Relaxed structures: RbH

In RbH, every Rb atom was replaced by K or Cs. Each began in the structure of RbH, and the atoms and the lattice relaxed within its symmetry.

RbH (Fm-3m), relaxed in rSCAN (GPAW):
{"group": "Fm-3m", "cell": {"a": 5.98}, "sites": [["H", "4a", 0, 0, 0], ["Rb", "4b", 0, 0, 0.5]]}

KH (Fm-3m), relaxed in rSCAN (GPAW):
{"group": "Fm-3m", "cell": {"a": 5.606}, "sites": [["H", "4a", 0, 0, 0], ["K", "4b", 0, 0, 0.5]]}

CsH (Fm-3m), relaxed in PBEsol (VASP):
{"group": "Fm-3m", "cell": {"a": 6.259}, "sites": [["Cs", "4b", 0, 0, 0.5], ["H", "4a", 0, 0, 0]]}

CsH (Fm-3m), relaxed in PBE (Quantum ESPRESSO):
{"group": "Fm-3m", "cell": {"a": 6.429}, "sites": [["Cs", "4b", 0, 0, 0.5], ["H", "4a", 0, 0, 0]]}

CsH (Fm-3m), relaxed in rSCAN (GPAW):
{"group": "Fm-3m", "cell": {"a": 6.363}, "sites": [["Cs", "4b", 0, 0, 0.5], ["H", "4a", 0, 0, 0]]}

KH (Fm-3m), held on the lattice of RbH, relaxed in PBEsol (VASP):
{"group": "Fm-3m", "cell": {"a": 5.927}, "sites": [["H", "4a", 0, 0, 0], ["K", "4b", 0, 0, 0.5]]}

KH (Fm-3m), held on the lattice of RbH, relaxed in PBE (Quantum ESPRESSO):
{"group": "Fm-3m", "cell": {"a": 6.049}, "sites": [["H", "4a", 0, 0, 0], ["K", "4b", 0, 0, 0.5]]}

KH (Fm-3m), held on the lattice of RbH, relaxed in rSCAN (GPAW):
{"group": "Fm-3m", "cell": {"a": 5.98}, "sites": [["H", "4a", 0, 0, 0], ["K", "4b", 0, 0, 0.5]]}
